Relaxed structures: MnCo5

Films of MnCo5 with (101) faces were cut to different thicknesses. Each has the bulk's composition, and bare surfaces. Indices refer to the conventional cell of the ordered crystal (P4/mmm). On the cubic axes of the simpler crystal in which Mn and Co aren't told apart, (101) is of the type {331}. The in-plane lattice was held at the bulk's, and all atoms relaxed.

The (101) surface of MnCo5 (P4/mmm), 4.7 Å film, spin-polarized, relaxed in PBEsol:
12
Lattice="10.6614 0 0 0 2.4361 0 0 0 16.9621" pbc="T T F"
Co 1.281 1.218 6.35
Mn 9.72 0 6.745
Co 7.069 0 6.999
Co 4.989 1.218 7.438
Co 2.842 0 7.774
Co 0.555 1.218 8.441
Co 8.437 1.218 8.521
Co 6.149 0 9.188
Co 4.002 1.218 9.524
Co 1.923 0 9.963
Mn 9.933 0 10.217
Co 7.71 1.218 10.612

The (101) surface of MnCo5 (P4/mmm), 7.1 Å film, spin-polarized, relaxed in PBEsol (doubtful):
18
Lattice="10.6614 0 0 0 2.4361 0 0 0 19.3334" pbc="T T F"
Co 6.73 0 6.609
Co 1.392 1.218 6.584
Mn 10.097 0 7.338
Co 4.779 1.218 7.305
Co 2.823 0 8.034
Co 8.172 1.218 8.045
Co 6.169 0 8.86
Co 0.86 1.218 8.887
Mn 9.548 0 9.667
Co 4.217 1.218 9.667
Co 7.575 1.218 10.446
Co 2.266 0 10.474
Co 5.612 0 11.3
Co 0.263 1.218 11.288
Mn 8.999 0 11.996
Co 3.656 1.218 12.028
Co 1.705 0 12.724
Co 7.042 1.218 12.749

The (101) surface of MnCo5 (P4/mmm), 9.5 Å film, spin-polarized, relaxed in PBEsol (doubtful):
24
Lattice="10.6614 0 0 0 2.4361 0 0 0 21.7048" pbc="T T F"
Co 6.72 0 6.587
Co 1.37 1.218 6.58
Co 4.778 1.218 7.307
Mn 10.094 0 7.383
Co 2.812 0 8.031
Co 8.149 1.218 8.037
Co 6.186 0 8.856
Co 0.886 1.218 8.894
Mn 9.572 0 9.607
Co 4.221 1.218 9.649
Co 2.266 0 10.455
Co 7.621 1.218 10.45
Co 5.612 0 11.249
Co 0.257 1.218 11.254
Mn 8.968 0 12.098
Co 3.657 1.218 12.056
Co 1.692 0 12.849
Co 6.992 1.218 12.811
Co 5.066 0 13.674
Co 10.391 1.218 13.667
Mn 8.445 0 14.322
Co 3.1 1.218 14.398
Co 1.158 0 15.118
Co 6.508 1.218 15.125
